NbCrSn (Ima2)

The starting structure is that of NbReSi (Ima2), with Re replaced by Cr, and Si replaced by Sn.

Method
VASP relaxed the atoms and the lattice in PBE, with PBE PAW potentials (Cr_pv, Nb_pv, Sn_d), a 520 eV cutoff, Gaussian smearing of 0.1 eV and 5×5×5 k-points along the computed cell's own vectors. The spins are collinear and spin–orbit coupling is left out, so no moment has an orbital part. An atom's moment is the part within a sphere round it, so the atoms' moments needn't add up to the cell's. In a test, such moments on V to Ni lay typically 0.2 to 0.4 μB from measured ordered moments. In a test, a search of spin orders like the one below ended with antiparallel spins for three in four known antiferromagnets, and with parallel ones for seven in eight ferromagnets.

Computing times, on virtual CPUs of a shared Intel Xeon server
Method | k-points | Work | Runs | Total CPU time
PBE (VASP) | 5×5×5 | 1 cell of 18 atoms, relaxed | 6 | 10 h
A total includes any relaxation, mostly from another method's geometry, and further runs for band edges, spin states, other properties or references, whose cells and meshes can differ.

A machine-learned potential finds that the relaxed structure, once disturbed, distorts and gains about 10 meV per atom or more. The PBE formation energy is against the pure elements, each relaxed by the same method, and has no fitted corrections. In a test on known compounds, such values lay typically 0.05 eV per atom from measured enthalpies, and over 0.18 in one case of ten.

Structure
The crystal is orthorhombic (Ima2). Its 18-atom cell in POSCAR format:
NbCrSn
1.0
-3.9253 5.962 3.4479
3.9253 -5.962 3.4479
3.9253 5.962 -3.4479
Cr Nb Sn
6 6 6
Direct
0.7588 0.7588 0
0.7588 0.2588 0.5
0.2369 0.6782 0.6762
0.002 0.5606 0.3238
0.2369 0.0606 0.0587
0.002 0.1782 0.9413
0.6276 0.0633 0.0643
0.999 0.5633 0.9357
0.9918 0.0035 0.4883
0.5152 0.5035 0.5117
0.4089 0.6594 0.2495
0.4098 0.1594 0.7505
0.0567 0.2538 0.3029
0.951 0.7538 0.6971
0.3285 0.5041 0.839
0.665 0.4894 0.161
0.3285 0.9894 0.3244
0.665 0.0041 0.6756

Spin moments in μB, in the same order of atoms:
PBE: 2.51 2.51 1.73 1.73 1.73 1.73 −0.45 −0.45 −0.36 −0.36 −0.42 −0.42 −0.06 −0.06 −0.01 −0.01 −0.01 −0.01

Results
Property | Method and value
Net spin moment of the 18-atom cell | PBE gives 9.66 μB
Formation energy | PBE gives 0.171 eV/atom
Volume | PBE gives 17.93 Å³ per atom

In PBE the state given has antiparallel spins that don't cancel, and no gap or one of under 0.1 eV. Its spins started with sizes of 3 μB on Cr. The crystal was first relaxed from a start with parallel spins, and two other patterns of signs were then tried at that geometry. The first state is the one given. The nearest other had antiparallel spins that cancel, and lay 18 meV per atom of Cr above it. An order that wasn't tried may lie lower. The relaxation kept the symmetry of the atoms and their starting spins. Any distortions of under 0.02 Å were then averaged out.

As the formation energy is positive, the crystal is unstable against its elements in this method.